Relaxed structures: YAlO3

In YAlO3, every Al atom was replaced by Sc, Ti, V or Fe. Each began in the structure of YAlO3, and the atoms and the lattice relaxed within its symmetry.

YScO3 (Pm-3m), unstable to distortion according to a learned potential, relaxed in PBE (Quantum ESPRESSO):
{"group": "Pm-3m", "cell": {"a": 4.011}, "sites": [["O", "3d", 0, 0, 0.5], ["Sc", "1a", 0, 0, 0], ["Y", "1b", 0.5, 0.5, 0.5]]}

YVO3 (Pm-3m), spin-polarized, not the ground state, unstable to distortion according to a learned potential, relaxed in PBE (Quantum ESPRESSO):
{"group": "Pm-3m", "cell": {"a": 3.823}, "sites": [["O", "3d", 0, 0, 0.5], ["V", "1a", 0, 0, 0], ["Y", "1b", 0.5, 0.5, 0.5]]}

YFeO3 (Pm-3m), held on the lattice of YAlO3, spin-polarized, relaxed in PBE (Quantum ESPRESSO):
{"group": "Pm-3m", "cell": {"a": 3.717}, "sites": [["Fe", "1a", 0, 0, 0], ["O", "3d", 0, 0, 0.5], ["Y", "1b", 0.5, 0.5, 0.5]]}
